Relaxed structures: GaSb

The crystal structure of GaSb was changed from R-3m to wurtzite, rocksalt or Pa-3. The composition was held, and the atoms and the lattice relaxed within each structure's symmetry.

GaSb (R-3m), unstable to distortion according to a learned potential, relaxed in PBEsol (VASP):
{"group": "R-3m", "cell": {"a": 3.234, "c": 15.183}, "sites": [["Ga", "3a", 0, 0, 0], ["Sb", "3b", 0, 0, 0.5]]}
